Trigonal CaV3O6 from first principles

The starting structure is that of BaNb3O6 (R3m), with Nb replaced by V, and Ba replaced by Ca.

VASP relaxed the atoms and the lattice in PBE+U, with PBE PAW potentials (O, Ca_pv, V_pv), a 520 eV cutoff, Gaussian smearing of 0.05 eV, U = 3.25 eV on V d and 8×8×8 k-points along the computed cell's own vectors. r2SCAN was run once at that geometry, with no U, from the same starting spins. The spins are collinear and spin–orbit coupling is left out, so no moment has an orbital part. An atom's moment is the part within a sphere round it, so the atoms' moments needn't add up to the cell's. In a test, such moments on V to Ni lay typically 0.2 to 0.4 μB from measured ordered moments. In a test, a search of spin orders like the one below ended with antiparallel spins for three in four known antiferromagnets, and with parallel ones for seven in eight ferromagnets.

Computing times, on virtual CPUs of a shared Intel Xeon server
Method | k-points | Work | Runs | Total CPU time
PBE+U (VASP) | 8×8×8 | 1 cell of 10 atoms, relaxed | 13 | 4.2 h
r2SCAN (VASP) | 8×8×8 | 1 cell of 10 atoms, fixed geometry | 1 | 33 min
A total includes any relaxation, mostly from another method's geometry, and further runs for band edges, spin states, other properties or references, whose cells and meshes can differ.

A machine-learned potential finds that the relaxed structure, once disturbed, distorts and gains about 335 meV per atom or more. In a metal, r2SCAN tends to overstate moments. The PBE+U formation energy is against the pure elements, each relaxed by the same method but with no U on V. It includes the fitted corrections of Wang et al. (2021) that the Materials Project uses: −0.687 eV for each O and −1.700 eV for each V. In a test on known compounds, such values lay typically 0.05 eV per atom from measured enthalpies, and over 0.18 in one case of ten. It doesn't show whether the crystal is stable against other compounds.

The crystal is trigonal, R3m (No. 160, hexagonal axes), with a = 11.442 Å, c = 2.885 Å. These and the sites are of the conventional cell, and the computed one has 10 atoms.

Element | Site | Position | Spin moment in PBE+U (μB) | Spin moment in r2SCAN (μB)
O | 18c | 0.4549, 0.1263, 0.0707 | −0.08 | −0.06
Ca | 3a | 0, 0, 0.6056 | 0.06 | 0.07
V | 9b | 0.1507, 0.3015, 0.2585 | 1.70 | 1.63

Property | Method and value
Net spin moment of the 10-atom cell | PBE+U gives 5.00 μB, r2SCAN gives 5.00 μB
Formation energy | PBE+U gives −2.295 eV/atom
Volume | PBE+U gives 10.90 Å³ per atom

In PBE+U the state given has parallel spins, and no gap or one of under 0.1 eV. Its spins started with sizes of 3 μB on V. The crystal was first relaxed from a start with parallel spins, and two other patterns of signs were then tried at that geometry. The first state is the one given. The nearest other had antiparallel spins that don't cancel, with a net moment of 1.74 μB for this cell, and lay 44 meV per atom of V above it. An order that wasn't tried may lie lower. The relaxation kept the symmetry of the atoms and their starting spins. Any distortions of under 0.02 Å were then averaged out.